Relaxed structures: ScIr2Co

In ScIr2Co, every Ir atom was replaced by Cu, Ru or Pt. Each began in the structure of ScIr2Co, and the atoms and the lattice relaxed within its symmetry.

ScIr2Co (P4/mmm), spin-polarized, relaxed in LDA (our DFT code):
{"group": "P4/mmm", "cell": {"a": 3.815, "c": 3.732}, "sites": [["Co", "1c", 0.5, 0.5, 0], ["Ir", "2e", 0, 0.5, 0.5], ["Sc", "1a", 0, 0, 0]]}

ScIr2Co (P4/mmm), spin-polarized, relaxed in vdW-DF2 (VASP):
{"group": "P4/mmm", "cell": {"a": 4.024, "c": 3.859}, "sites": [["Co", "1c", 0.5, 0.5, 0], ["Ir", "2e", 0, 0.5, 0.5], ["Sc", "1a", 0, 0, 0]]}

ScCu2Co (P4/mmm), relaxed in LDA (our DFT code):
{"group": "P4/mmm", "cell": {"a": 3.544, "c": 3.915}, "sites": [["Co", "1c", 0.5, 0.5, 0], ["Cu", "2e", 0, 0.5, 0.5], ["Sc", "1a", 0, 0, 0]]}

ScCu2Co (P4/mmm), relaxed in vdW-DF2 (VASP):
{"group": "P4/mmm", "cell": {"a": 3.746, "c": 4.127}, "sites": [["Co", "1c", 0.5, 0.5, 0], ["Cu", "2e", 0, 0.5, 0.5], ["Sc", "1a", 0, 0, 0]]}

ScRu2Co (P4/mmm), spin-polarized, unstable to distortion according to a learned potential, relaxed in LDA (our DFT code):
{"group": "P4/mmm", "cell": {"a": 3.742, "c": 3.808}, "sites": [["Co", "1c", 0.5, 0.5, 0], ["Ru", "2e", 0, 0.5, 0.5], ["Sc", "1a", 0, 0, 0]]}

ScRu2Co (P4/mmm), spin-polarized, unstable to distortion according to a learned potential, relaxed in vdW-DF2 (VASP):
{"group": "P4/mmm", "cell": {"a": 3.958, "c": 3.925}, "sites": [["Co", "1c", 0.5, 0.5, 0], ["Ru", "2e", 0, 0.5, 0.5], ["Sc", "1a", 0, 0, 0]]}

ScPt2Co (P4/mmm), spin-polarized, relaxed in LDA (our DFT code):
{"group": "P4/mmm", "cell": {"a": 3.857, "c": 3.793}, "sites": [["Co", "1c", 0.5, 0.5, 0], ["Pt", "2e", 0, 0.5, 0.5], ["Sc", "1a", 0, 0, 0]]}

ScPt2Co (P4/mmm), spin-polarized, relaxed in vdW-DF2 (VASP):
{"group": "P4/mmm", "cell": {"a": 4.085, "c": 3.949}, "sites": [["Co", "1c", 0.5, 0.5, 0], ["Pt", "2e", 0, 0.5, 0.5], ["Sc", "1a", 0, 0, 0]]}

ScCu2Co (P4/mmm), held on the lattice of ScIr2Co, spin-polarized, relaxed in PBEsol (VASP):
{"group": "P4/mmm", "cell": {"a": 3.851, "c": 3.762}, "sites": [["Co", "1c", 0.5, 0.5, 0], ["Cu", "2e", 0, 0.5, 0.5], ["Sc", "1a", 0, 0, 0]]}

ScCu2Co (P4/mmm), held on the lattice of ScIr2Co, spin-polarized, relaxed in LDA (our DFT code):
{"group": "P4/mmm", "cell": {"a": 3.815, "c": 3.732}, "sites": [["Co", "1c", 0.5, 0.5, 0], ["Cu", "2e", 0, 0.5, 0.5], ["Sc", "1a", 0, 0, 0]]}

ScCu2Co (P4/mmm), held on the lattice of ScIr2Co, spin-polarized, relaxed in vdW-DF2 (VASP):
{"group": "P4/mmm", "cell": {"a": 4.022, "c": 3.861}, "sites": [["Co", "1c", 0.5, 0.5, 0], ["Cu", "2e", 0, 0.5, 0.5], ["Sc", "1a", 0, 0, 0]]}
